Relaxed structures: Mg2CdZn3O6

One point defect at a time was put into Mg2CdZn3O6: O vacancy (site 4 of 6); Cd-on-Mg antisite (site 1 of 2); Mg interstitial. The perfect cell has 36 atoms. Its lattice was held, and the atoms relaxed.

Mg2CdZn3O6 (P3m1), relaxed in PBE (VASP):
{"group": "P3m1", "cell": {"a": 3.338, "c": 16.22}, "sites": [["Cd", "1c", "2/3", "1/3", 0.0025], ["Mg", "1b", "1/3", "2/3", 0.8191], ["Mg", "1c", "2/3", "1/3", 0.6598], ["O", "1b", "1/3", "2/3", 0.3029], ["O", "1b", "1/3", "2/3", 0.6255], ["O", "1b", "1/3", "2/3", 0.9411], ["O", "1c", "2/3", "1/3", 0.1413], ["O", "1c", "2/3", "1/3", 0.4644], ["O", "1c", "2/3", "1/3", 0.7821], ["Zn", "1b", "1/3", "2/3", 0.1791], ["Zn", "1b", "1/3", "2/3", 0.5023], ["Zn", "1c", "2/3", "1/3", 0.3406]]}

A neutral O vacancy (site 4 of 6) in Mg2CdZn3O6 (P3m1), 36-atom cell, relaxed in PBE (VASP):
{"group": "P31m", "cell": {"a": 5.781, "c": 16.22}, "sites": [["Cd", "1a", 0, 0, 0.0001], ["Cd", "2b", "1/3", "2/3", 0.0051], ["Mg", "1a", 0, 0, 0.6596], ["Mg", "2b", "1/3", "2/3", 0.6545], ["Mg", "3c", 0, 0.3356, 0.8179], ["O", "1a", 0, 0, 0.1401], ["O", "1a", 0, 0, 0.7817], ["O", "2b", "1/3", "2/3", 0.1448], ["O", "2b", "1/3", "2/3", 0.4658], ["O", "2b", "1/3", "2/3", 0.778], ["O", "3c", 0, 0.3254, 0.3071], ["O", "3c", 0, 0.3284, 0.6205], ["O", "3c", 0, 0.3376, 0.9406], ["Zn", "1a", 0, 0, 0.3597], ["Zn", "2b", "1/3", "2/3", 0.3412], ["Zn", "3c", 0, 0.3112, 0.4972], ["Zn", "3c", 0, 0.3283, 0.1825]]}

A neutral Cd-on-Mg antisite (site 1 of 2) in Mg2CdZn3O6 (P3m1), 36-atom cell, relaxed in PBE (VASP):
{"group": "P31m", "cell": {"a": 5.781, "c": 16.22}, "sites": [["Cd", "1a", 0, 0, 0.8206], ["Cd", "3c", 0, 0.6545, 0.006], ["Mg", "2b", "1/3", "2/3", 0.8189], ["Mg", "3c", 0, 0.6631, 0.6565], ["O", "1a", 0, 0, 0.3022], ["O", "1a", 0, 0, 0.6253], ["O", "1a", 0, 0, 0.9566], ["O", "2b", "1/3", "2/3", 0.3044], ["O", "2b", "1/3", "2/3", 0.6215], ["O", "2b", "1/3", "2/3", 0.9406], ["O", "3c", 0, 0.6377, 0.7777], ["O", "3c", 0, 0.6647, 0.1439], ["O", "3c", 0, 0.6685, 0.4634], ["Zn", "1a", 0, 0, 0.1787], ["Zn", "1a", 0, 0, 0.5021], ["Zn", "2b", "1/3", "2/3", 0.1815], ["Zn", "2b", "1/3", "2/3", 0.4995], ["Zn", "3c", 0, 0.6684, 0.3404]]}

A neutral Mg interstitial in Mg2CdZn3O6 (P3m1), 36-atom cell, relaxed in PBE (VASP):
37
Lattice="0 5.7812 0 -5.0067 -2.8906 0 0 0 16.2196" pbc="T T T"
Cd -4.283 2.421 1.085
O -5.003 -1.019 2.303
O -1.665 4.762 2.302
Zn -1.615 0.879 2.97
O -3.339 1.875 3.016
Zn -3.296 -1.801 3.106
Zn -0.135 3.676 3.106
O -1.607 0.875 5.022
O -3.344 -1.886 5.087
O -0.084 3.76 5.087
Zn -3.34 1.875 5.326
Zn -0.027 1.863 5.651
Zn -1.673 4.794 5.652
O -3.353 1.884 7.399
O -0.016 1.881 7.672
O -1.682 4.776 7.673
Zn -4.961 0.953 8.057
Zn -1.747 0.957 8.058
Zn -3.351 3.742 8.057
O -4.984 0.946 10.071
O -1.734 0.949 10.061
O -3.356 3.765 10.072
Mg -0.024 1.883 10.395
Mg -1.687 4.783 10.395
Mg -3.356 1.886 10.635
O -0.031 1.88 12.368
O -1.687 4.791 12.368
O -3.365 1.891 12.661
Mg -3.357 -1.825 12.926
Mg -0.142 3.742 12.927
Mg -1.578 0.86 12.973
Mg -3.379 1.9 14.779
O -1.738 0.952 14.948
O -3.345 3.831 14.9
O -0.027 3.795 14.901
Cd -1.741 -0.991 16.008
Cd -0.056 1.925 16.009
